Monoclinic Y3ScGe4 from first principles

Y3ScGe4 was derived from ScGe (Cmcm) by replacing 75% of the Sc by Y in an ordered pattern.

How was it computed?
We optimised the atoms and lattice with plane-wave r2SCAN in our DFT code, keeping the symmetry. For comparison we relaxed it with PBEsol (our DFT code), the machine-learned potential SevenNet-0 and AM05 (VASP).

Computing times, on virtual CPUs of a shared AMD EPYC server
Method | k-points | One run
r2SCAN (our DFT code) | 7×7×7 | 1.9 min on 1 CPU
PBEsol (our DFT code) | 7×7×7 | 72 s on 1 CPU
AM05 (VASP) | 7×7×7 | not given
r2SCAN+SOC (our DFT code) | 7×7×7 | 2.1 min on 4 CPUs
SevenNet-0 | n/a | under 1 s on 1 CPU
One run is the wall time to compute the 8-atom cell from scratch, at fixed geometry with those k-points, plus any analysis of its bands, orbitals and charges, which differs between methods.

The density of states is a broadened average over interpolated bands, and can be 20% or more from the value at the Fermi level itself.

Where are the atoms?
The crystal is monoclinic (Cm). Its primitive cell in POSCAR format:
Y3ScGe4
1.0
2.1161 -5.2904 0
4.2289 -0.0013 3.9109
-4.2289 0.0013 3.9109
Y Sc Ge
3 1 4
Direct
0.7205 0.1952 0.0548
0.2767 0.8054 0.9434
0.2767 0.3066 0.4446
0.7285 0.692 0.558
0.1611 0.3358 0.9142
0.1806 0.8295 0.4205
0.828 0.6691 0.0837
0.828 0.1663 0.5809

What does the calculation predict?
Property | r2SCAN | PBEsol | SevenNet-0 | AM05
Formation energy (eV/atom) | −0.953 | −0.939 | −0.892 | −0.922
Volume per atom (Å³) | 21.87 | 21.22 | 22.15 | 21.29
Bulk modulus (GPa) | n/a | 89 | 76 | n/a
Density of states within 0.4 eV of E_F (states/eV per atom) | 0.48 | 0.52 | n/a | 0.52
Shear modulus (GPa) | n/a | 60 | 22 | n/a
Debye temperature from elasticity (K) | n/a | 380 | 234 | n/a

It has no band gap in r2SCAN, and the states at the Fermi level are mainly Y d, Sc d and Ge p.

What is known of its stability?
At 0 K, r2SCAN finds no imaginary vibration at the zone centre. Its r2SCAN energy of mixing from ScGe and YGe in the Cmcm structure is +23 meV/atom.